Crystal record: Nd2InNO3 (I4mm)

Nd2InNO3 was modelled from Nd2AlNO3 (I4mm) by replacing Al by In.

PBEsol: plane-wave DFT (VASP), gave the structure
HSE06: hybrid DFT (VASP), at the PBEsol geometry
MACE-MPA-0: machine-learned potential, relaxed for itself

Computing times, on virtual CPUs of a shared Intel Xeon server
Method | k-points | One run
PBEsol (VASP) | 7×7×7 | 16 min on 16 CPUs
mTASK (VASP) | 7×7×7 | 45 min on 2 CPUs
HSE06 (VASP) | 4×4×4 | 55 min on 16 CPUs
MACE-MPA-0 | n/a | under 1 s on 1 CPU
One run is the wall time to compute the 7-atom cell from scratch, at fixed geometry with those k-points, plus any analysis of its bands, orbitals and charges, which differs between methods.

A machine-learned potential finds that this structure, once disturbed, distorts and gains at least 103 meV per atom. The last PBEsol run on this cell left a force of 0.20 eV/Å and a stress of 1.6 GPa, so it isn't at rest in the electronic state that this run found. PBEsol: Without U the 4f levels lie too near the Fermi level. HSE06: An open 4f shell can settle in one of several states. The spins were started parallel, and another order may lie lower.

Band gap (eV): PBEsol gives 0.12, HSE06 gives 2.34
Formation energy (eV/atom): PBEsol gives −2.118, MACE-MPA-0 gives −2.168
Spin moment per atom (μB): PBEsol gives 0.86, HSE06 gives 0.86
Volume per atom (Å³): PBEsol gives 14.57, MACE-MPA-0 gives 15.54
Bulk modulus (GPa): MACE-MPA-0 gives 107

The PBEsol gap is so narrow that the bands may be crossed or inverted.

At 0 K, MACE-MPA-0 finds it unstable, with imaginary vibration in a supercell of 28 atoms (down to 96i cm⁻¹).

The crystal is tetragonal (I4mm). Its primitive cell in extended XYZ format, in Å:
7
Lattice="0 -3.7579 0 -3.7579 0 0 1.879 -1.879 -7.2214" pbc="T T T"
N 0 -3.758 -2.624
O -1.879 -1.879 -0.595
O -1.879 -3.758 -5.698
O 0 -1.879 -5.698
In 0 -3.758 -4.778
Nd -1.879 -1.879 -7.113
Nd -1.879 -1.879 -2.625

In has 1 N at 2.15 and 4 O at 2.09 Å.